Relaxed structures: Li6CuB4O10

One point defect at a time was put into Li6CuB4O10: Cu-on-B antisite (site 2 of 4); O vacancy (site 4 of 10); O vacancy (site 9 of 10). The perfect cell has 42 atoms. Its lattice was held, and the atoms relaxed.

Li6CuB4O10 (P1), spin-polarized, relaxed in PBEsol:
42
Lattice="-2.9639 6.1447 0.1631 -2.6207 0.3424 6.8175 6.6579 6.1563 0.1347" pbc="T T T"
O 0.183 4.424 0.232
Li 0.78 0.914 0.252
Li 2.627 7.065 0.401
O 2.03 10.575 0.381
O -0.701 8.366 0.801
O 4.11 8.372 0.787
Li 1.727 4.001 1.256
B -0.522 4.743 1.328
B 4.289 4.749 1.314
O -1.738 5.378 1.313
O 3.072 5.383 1.299
Li 3.574 10.152 1.405
O -0.627 1.048 1.451
O 1.22 7.198 1.599
B 0.051 7.837 1.808
B 4.862 7.843 1.794
O 0.057 4.357 2.584
O 1.904 10.508 2.733
Cu -2.663 6.14 2.893
Cu 2.148 6.146 2.879
O -0.443 7.995 3.135
O 4.368 8.001 3.12
Li 1.607 3.279 3.841
B -0.599 4.352 3.844
O -1.904 4.743 4.007
O 2.907 4.748 3.993
Li 3.454 9.429 3.99
B 1.248 10.502 3.993
B -1.699 1.477 4.228
B 0.148 7.627 4.376
O -3.512 6.894 4.483
O 1.299 6.899 4.469
O 0.13 3.867 4.881
O 1.977 10.018 5.03
O -2.352 1.976 5.313
Li -3.288 5.241 5.44
Li 1.523 5.247 5.426
O -0.505 8.126 5.461
Li 2.458 8.281 5.938
Li -1.437 3.536 6.016
Li -2.353 8.276 5.952
Li 0.41 9.686 6.165

A neutral Cu-on-B antisite (site 2 of 4) in Li6CuB4O10 (P1), 42-atom cell, spin-polarized, relaxed in PBEsol:
42
Lattice="-2.9639 6.1447 0.1631 -2.6207 0.3424 6.8175 6.6579 6.1563 0.1347" pbc="T T T"
Li 0.773 0.897 0.25
O 0.309 4.453 0.289
Li 2.554 7.405 0.428
O -0.646 8.295 0.791
O 4.165 8.294 0.776
Li 3.881 10.166 0.975
Li 1.843 3.909 1.307
O -1.621 5.439 1.305
B -0.433 4.769 1.365
B 1.72 10.783 1.402
O -0.549 1.1 1.511
O 3.41 5.017 1.712
O 1.256 7.16 1.706
B 0.06 7.795 1.833
B 4.89 7.803 1.819
O 2.542 10.367 2.453
O 0.046 4.315 2.639
Cu -2.652 6.129 2.905
Cu 2.009 6.178 3.08
O 4.33 7.895 3.129
O -0.477 8.01 3.139
Cu 1.142 10.631 3.578
Li 1.404 3.224 3.805
B -0.65 4.343 3.884
Li 3.428 9.453 3.888
O -1.923 4.785 4.037
O 2.518 4.739 4.128
B -1.721 1.445 4.245
B 0.038 7.691 4.423
O -3.492 6.928 4.516
O 1.179 6.972 4.614
O 0.026 3.831 4.941
O 1.98 10.057 5.059
O -2.383 1.943 5.325
Li -3.289 5.233 5.448
Li 1.279 5.261 5.475
O -0.652 8.197 5.472
Li 0.243 9.9 5.773
Li -2.501 8.188 5.871
Li 2.383 8.258 5.86
Li -1.51 3.494 6.049
O -0.475 11.079 6.979

A neutral O vacancy (site 4 of 10) in Li6CuB4O10 (P1), 42-atom cell, spin-polarized, relaxed in PBEsol:
41
Lattice="-2.9639 6.1447 0.1631 -2.6207 0.3424 6.8175 6.6579 6.1563 0.1347" pbc="T T T"
Li -2.113 6.869 0.261
Li 2.693 7.141 0.292
O 3.657 5.464 0.457
O -0.556 8.174 0.669
O 4.001 8.635 0.966
O -0.53 1.469 1.221
B -0.498 4.638 1.22
O -1.605 5.43 1.274
Li 0.89 2.711 1.535
O 1.332 7.019 1.577
B 3.69 5.237 1.719
B 0.196 7.76 1.723
B 4.883 7.949 1.773
Li 3.709 10.316 2.042
O 0.068 4.177 2.462
O 1.666 10.72 2.665
Cu 2.199 6.074 2.929
Cu -2.323 6.381 2.86
O -0.304 8.183 3.008
O 4.43 7.642 3.088
B -0.657 4.133 3.7
O -2.009 4.206 3.726
Li 1.737 3.464 3.883
B 1.268 10.594 4.029
Li 3.374 8.896 4.115
B -1.536 1.338 4.201
O 2.975 4.923 4.174
B 0.161 7.725 4.296
O 1.171 6.861 4.394
O -3.255 6.921 4.456
O 0.144 3.915 4.787
O 2.062 10.002 4.934
Li -3.042 5.112 5.137
O -2.215 1.831 5.271
O -0.473 8.304 5.37
Li 1.232 5.387 5.473
Li -2.339 8.144 5.744
Li -1.129 3.549 6.093
Li 0.667 9.627 6.167
Li -3.6 2.819 6.387
O -2.555 4.46 6.917

A neutral O vacancy (site 9 of 10) in Li6CuB4O10 (P1), 42-atom cell, spin-polarized, relaxed in PBEsol:
41
Lattice="-2.9639 6.1447 0.1631 -2.6207 0.3424 6.8175 6.6579 6.1563 0.1347" pbc="T T T"
Li 0.466 0.583 0.104
O 0.189 4.353 0.179
O 4.855 4.557 0.239
Li 2.45 7.217 0.393
O 0.504 7.565 0.792
O 3.923 8.45 0.874
B -0.607 4.656 1.233
O -1.815 5.255 1.174
Li 1.62 4.346 1.341
B 4.191 4.908 1.349
O -0.748 1.112 1.355
O 2.988 5.605 1.362
Li 3.41 10.197 1.488
B 4.748 7.866 1.802
B 0.646 7.481 2.069
O -0.006 4.315 2.509
O 1.81 10.598 2.741
Cu -2.711 6.176 2.854
Cu 2.162 6.324 2.974
O -0.151 8.018 3.074
O 4.309 7.935 3.164
Li 1.643 3.261 3.822
B -0.638 4.297 3.783
O -1.943 4.642 3.975
O 2.859 4.726 4.045
Li 3.39 9.383 3.99
B 1.199 10.535 4.022
B -1.713 1.482 4.27
B 0.257 7.697 4.411
O -3.504 6.955 4.548
O 1.394 6.968 4.575
O 0.128 3.842 4.824
O 1.97 10.054 5.035
O -2.372 1.997 5.355
Li 1.464 5.246 5.395
Li -3.314 5.269 5.388
O -0.504 8.198 5.394
Li -1.564 3.677 5.762
Li -2.38 8.102 5.757
Li 2.477 8.447 6.128
Li 0.344 9.816 6.16
